Relaxed structures: Cd3ZnS4

In Cd3ZnS4, a fraction x of the Cd atoms was replaced by Hg. Every composition used one cell of 8 atoms with 3 of these sites, and the atoms and the lattice relaxed.

Cd3ZnS4 (Amm2), relaxed in PBEsol (VASP):
{"group": "Amm2", "cell": {"a": 4.027, "b": 8.087, "c": 11.458}, "sites": [["Cd", "2a", 0, 0, 0.0018], ["Cd", "4e", 0.5, 0.2466, 0.2501], ["S", "2b", 0.5, 0, 0.3875], ["S", "2b", 0.5, 0, 0.8743], ["S", "4d", 0, 0.2368, 0.6181], ["Zn", "2a", 0, 0, 0.4999]]}
